Orthorhombic Zn2PN3 from first principles

Zn2PN3 was modelled from Ca2PN3 (Cmce) by replacing Ca by Zn.

Method
Structure relaxed by r2SCAN in the program VASP. Also run on that structure: the hybrid HSE06 (VASP). Relaxed separately: PBEsol (VASP).

Computing times, on virtual CPUs of a shared Intel Xeon server
Method | k-points | One run
r2SCAN (VASP) | 5×5×2 | not given
PBEsol (VASP) | 5×5×2 | not given
GLLB-SC (GPAW) | 5×5×2 | 5.4 min on 4 CPUs
rSCAN (Quantum ESPRESSO) | 5×5×2 | not given
HSE06 (VASP) | 3×3×1 | not given
DD-PBE0 (VASP) | 3×3×1 | not given
One run is the wall time to compute the 24-atom cell from scratch, at fixed geometry with those k-points, plus any analysis of its bands, orbitals and charges, which differs between methods. One run of DD-PBE0 (VASP) leaves out the run for its permittivity.

A machine-learned potential finds that this structure, once disturbed, distorts and gains at least 226 meV per atom. The formation energy's elemental references include orthorhombic P. Optical values are for the mean permittivity over polarisations, from direct transitions, broadened by 0.1 eV or more, and lack excitons, local fields and phonons. They have a k-mesh of their own (8×8×4), which can leave them a few per cent off. For HSE06 they come from the transitions of r2SCAN, all moved by the difference between the direct gaps, which can jump by a few tenths of an eV where that gap changes its k-point or its bands. The onset of absorption is not the band gap. In tests on known crystals, it was typically 23% too low in PBEsol and 8% too low in r2SCAN, but 9% too high with the hybrid HSE06.

Structure
data_Zn2PN3
_symmetry_space_group_name_H-M 'Cmce'
_symmetry_Int_Tables_number 64
_cell_length_a 5.19
_cell_length_b 9.467
_cell_length_c 9.833
_cell_angle_alpha 90
_cell_angle_beta 90
_cell_angle_gamma 90
loop_
_atom_site_label
_atom_site_fract_x
_atom_site_fract_y
_atom_site_fract_z
N1 0.25 0.2006 0.25
N2 0 0.428 0.1541
N3 0 0.1639 0.0255
P1 0 0.2578 0.162
Zn1 0 0.4631 0.3626
Zn2 0 0.1278 0.4166

Properties
Property | r2SCAN | HSE06 | PBEsol
Band gap (eV) | 2.07 | 2.95 | 1.59
Formation energy (eV/atom) | −0.187 | n/a | −0.122
Volume per atom (Å³) | 10.07 | n/a | 10.04
Onset of strong absorption (10 per μm), in eV | 3.91 | 4.70 | 3.39

In r2SCAN the gap is indirect; the valence edge is mainly N p; the conduction edge is mainly Zn s. In GPAW, PBEsol gives a formation energy of −0.073 eV/atom (while in VASP it gives −0.122 eV/atom).

Experiment
A sample of this composition has been made, with a cell that fits Cmc21 (Mallmann, 2020).

Stability
At 0 K, the machine-learned potential PET-OMAD-S finds it unstable, with imaginary vibration at the zone centre (down to 211i cm⁻¹).